Computed properties of Cs4BeAs2 (R-3m)

The starting structure is a calculated one, made by putting other elements into a structure from the Materials Project or the Crystallography Open Database and relaxing it with the learned potential PET-OMat.

Structure relaxed by r2SCAN in our DFT code. Also run on that structure: the hybrid HSE06 (our DFT code). Relaxed separately: PBEsol (our DFT code) and the machine-learned potential PET-OMat-S.

Computing times, on virtual CPUs of a shared Intel Xeon server
Method | k-points | One run
r2SCAN (our DFT code) | 5×5×5 | 74 s on 1 CPU
PBEsol (our DFT code) | 5×5×5 | 38 s on 1 CPU
LAK (VASP) | 5×5×5 | not given
v2-sregTM (VASP) | 5×5×5 | not given
HSE06 (our DFT code) | 3×3×3 | 68 s on 1 CPU
DD-RSH-CAM (our DFT code) | 3×3×3 | 2 min on 1 CPU
PET-OMat-S | n/a | under 1 s on 1 CPU
One run is the wall time to compute the 7-atom cell from scratch, at fixed geometry with those k-points, plus any analysis of its bands, orbitals and charges, which differs between methods. One run of DD-RSH-CAM (our DFT code) leaves out the run for its permittivity.

Trigonal, R-3m (No. 166, hexagonal axes), with a = 6.212 Å, c = 27.312 Å
Be 3a (0, 0, 0)
As 6c (0, 0, 0.0759)
Cs 6c (0, 0, 0.2087), 6c (0, 0, 0.3685)

At 0 K, r2SCAN finds no imaginary vibration at the zone centre.

Property | Method and value
Band gap (eV) | r2SCAN gives 1.23, HSE06 gives 1.50, PBEsol gives 0.94
Formation energy (eV/atom) | r2SCAN gives −0.567, PBEsol gives −0.407, PET-OMat-S gives −0.400
Volume per atom (Å³) | r2SCAN gives 43.47, PBEsol gives 41.17, PET-OMat-S gives 44.54
Mean static permittivity | r2SCAN gives 8.6
Bulk modulus (GPa) | PBEsol gives 14, PET-OMat-S gives 11
Harmonic-mean electron mass (m_e) | r2SCAN gives 0.332, PBEsol gives 0.290
Harmonic-mean hole mass (m_e) | r2SCAN gives 1.30, PBEsol gives 1.06
Long-wavelength refractive index | r2SCAN gives 2.14
Shear modulus (GPa) | PBEsol gives 7, PET-OMat-S gives 6

In r2SCAN the gap is indirect; the valence edge is mainly As p. The hybrid DD-RSH-CAM in our DFT code disagrees on the band gap, giving 2.09 eV.